Relaxed structures: W3S2

In W3S2, a fraction x of the S atoms was replaced by Se. Every composition used one cell of 10 atoms with 4 of these sites, and the atoms and the lattice relaxed.

W6SeS3 (Amm2), relaxed in rVV10:
{"group": "Amm2", "cell": {"a": 4.212, "b": 4.211, "c": 19.868}, "sites": [["S", "2a", 0, 0, 0.1694], ["S", "2b", 0.5, 0, 0.3359], ["S", "2b", 0.5, 0, 0.6712], ["Se", "2a", 0, 0, 0.8168], ["W", "2a", 0, 0, 0.3992], ["W", "2a", 0, 0, 0.6026], ["W", "2a", 0, 0, 0.9998], ["W", "2b", 0.5, 0, 0.1039], ["W", "2b", 0.5, 0, 0.5015], ["W", "2b", 0.5, 0, 0.8997]]}

W3SeS (Cmcm), unstable to distortion according to a learned potential, relaxed in r2SCAN+rVV10:
{"group": "Cmcm", "cell": {"a": 4.195, "b": 19.717, "c": 4.2}, "sites": [["S", "4c", 0, 0.4095, 0.75], ["Se", "4c", 0, 0.071, 0.75], ["W", "4c", 0, 0.152, 0.25], ["W", "4c", 0, 0.2491, 0.75], ["W", "4c", 0, 0.3498, 0.25]]}

W3SeS (Cmcm), unstable to distortion according to a learned potential, relaxed in rVV10:
{"group": "Cmcm", "cell": {"a": 4.248, "b": 20.021, "c": 4.251}, "sites": [["S", "4c", 0, 0.4105, 0.75], ["Se", "4c", 0, 0.0696, 0.75], ["W", "4c", 0, 0.152, 0.25], ["W", "4c", 0, 0.2485, 0.75], ["W", "4c", 0, 0.3497, 0.25]]}

W6Se3S (Amm2), unstable to distortion according to a learned potential, relaxed in rVV10:
{"group": "Amm2", "cell": {"a": 4.315, "b": 4.316, "c": 19.666}, "sites": [["S", "2b", 0.5, 0, 0.659], ["Se", "2a", 0, 0, 0.1791], ["Se", "2a", 0, 0, 0.8282], ["Se", "2b", 0.5, 0, 0.3262], ["W", "2a", 0, 0, 0.0017], ["W", "2a", 0, 0, 0.4062], ["W", "2a", 0, 0, 0.5983], ["W", "2b", 0.5, 0, 0.0971], ["W", "2b", 0.5, 0, 0.5001], ["W", "2b", 0.5, 0, 0.9041]]}

W3Se2 (I4/mmm), relaxed in r2SCAN+rVV10:
{"group": "I4/mmm", "cell": {"a": 3.182, "c": 17.743}, "sites": [["Se", "4e", 0, 0, 0.1673], ["W", "2a", 0, 0, 0], ["W", "4e", 0, 0, 0.4121]]}

W3Se2 (I4/mmm), relaxed in rVV10:
{"group": "I4/mmm", "cell": {"a": 3.208, "c": 18.095}, "sites": [["Se", "4e", 0, 0, 0.1704], ["W", "2a", 0, 0, 0], ["W", "4e", 0, 0, 0.4113]]}
